Relaxed structures: CsKNa2Te2

In CsKNa2Te2, every Na atom was replaced by Li or Rb. Each began in the structure of CsKNa2Te2, and the atoms and the lattice relaxed within its symmetry.

CsKNa2Te2 (P-3m1), relaxed in LDA (Quantum ESPRESSO):
{"group": "P-3m1", "cell": {"a": 5.244, "c": 8.601}, "sites": [["Cs", "1a", 0, 0, 0], ["K", "1b", 0, 0, 0.5], ["Na", "2d", "1/3", "2/3", 0.3345], ["Te", "2d", "1/3", "2/3", 0.7149]]}

CsKNa2Te2 (P-3m1), relaxed in r2SCAN-L (VASP):
{"group": "P-3m1", "cell": {"a": 5.369, "c": 8.824}, "sites": [["Cs", "1a", 0, 0, 0], ["K", "1b", 0, 0, 0.5], ["Na", "2d", "1/3", "2/3", 0.3345], ["Te", "2d", "1/3", "2/3", 0.7126]]}

CsKNa2Te2 (P-3m1), relaxed in r2SCAN (VASP):
{"group": "P-3m1", "cell": {"a": 5.387, "c": 9.02}, "sites": [["Cs", "1a", 0, 0, 0], ["K", "1b", 0, 0, 0.5], ["Na", "2d", "1/3", "2/3", 0.3392], ["Te", "2d", "1/3", "2/3", 0.7104]]}

CsKNa2Te2 (P-3m1), relaxed in vdW-DF (SIESTA):
{"group": "P-3m1", "cell": {"a": 5.454, "c": 9.131}, "sites": [["Cs", "1a", 0, 0, 0], ["K", "1b", 0, 0, 0.5], ["Na", "2d", "1/3", "2/3", 0.3382], ["Te", "2d", "1/3", "2/3", 0.7131]]}

CsKLi2Te2 (P-3m1), relaxed in LDA (Quantum ESPRESSO):
{"group": "P-3m1", "cell": {"a": 4.923, "c": 8.696}, "sites": [["Cs", "1a", 0, 0, 0], ["K", "1b", 0, 0, 0.5], ["Li", "2d", "1/3", "2/3", 0.3506], ["Te", "2d", "1/3", "2/3", 0.7051]]}

CsKLi2Te2 (P-3m1), relaxed in r2SCAN (VASP):
{"group": "P-3m1", "cell": {"a": 5.058, "c": 9.09}, "sites": [["Cs", "1a", 0, 0, 0], ["K", "1b", 0, 0, 0.5], ["Li", "2d", "1/3", "2/3", 0.35], ["Te", "2d", "1/3", "2/3", 0.7029]]}

CsKLi2Te2 (P-3m1), relaxed in vdW-DF (SIESTA):
{"group": "P-3m1", "cell": {"a": 5.141, "c": 9.184}, "sites": [["Cs", "1a", 0, 0, 0], ["K", "1b", 0, 0, 0.5], ["Li", "2d", "1/3", "2/3", 0.3506], ["Te", "2d", "1/3", "2/3", 0.7049]]}

CsKRb2Te2 (P-3m1), unstable to distortion according to a learned potential, relaxed in LDA (Quantum ESPRESSO):
{"group": "P-3m1", "cell": {"a": 5.918, "c": 7.615}, "sites": [["Cs", "1a", 0, 0, 0], ["K", "1b", 0, 0, 0.5], ["Rb", "2d", "1/3", "2/3", 0.2522], ["Te", "2d", "1/3", "2/3", 0.7386]]}

CsKRb2Te2 (P-3m1), unstable to distortion according to a learned potential, relaxed in r2SCAN-L (VASP):
{"group": "P-3m1", "cell": {"a": 6.074, "c": 7.969}, "sites": [["Cs", "1a", 0, 0, 0], ["K", "1b", 0, 0, 0.5], ["Rb", "2d", "1/3", "2/3", 0.2583], ["Te", "2d", "1/3", "2/3", 0.738]]}

CsKRb2Te2 (P-3m1), unstable to distortion according to a learned potential, relaxed in r2SCAN (VASP):
{"group": "P-3m1", "cell": {"a": 6.117, "c": 8.045}, "sites": [["Cs", "1a", 0, 0, 0], ["K", "1b", 0, 0, 0.5], ["Rb", "2d", "1/3", "2/3", 0.2588], ["Te", "2d", "1/3", "2/3", 0.7378]]}

CsKRb2Te2 (P-3m1), unstable to distortion according to a learned potential, relaxed in vdW-DF (SIESTA):
{"group": "P-3m1", "cell": {"a": 6.185, "c": 8.125}, "sites": [["Cs", "1a", 0, 0, 0], ["K", "1b", 0, 0, 0.5], ["Rb", "2d", "1/3", "2/3", 0.2623], ["Te", "2d", "1/3", "2/3", 0.7392]]}
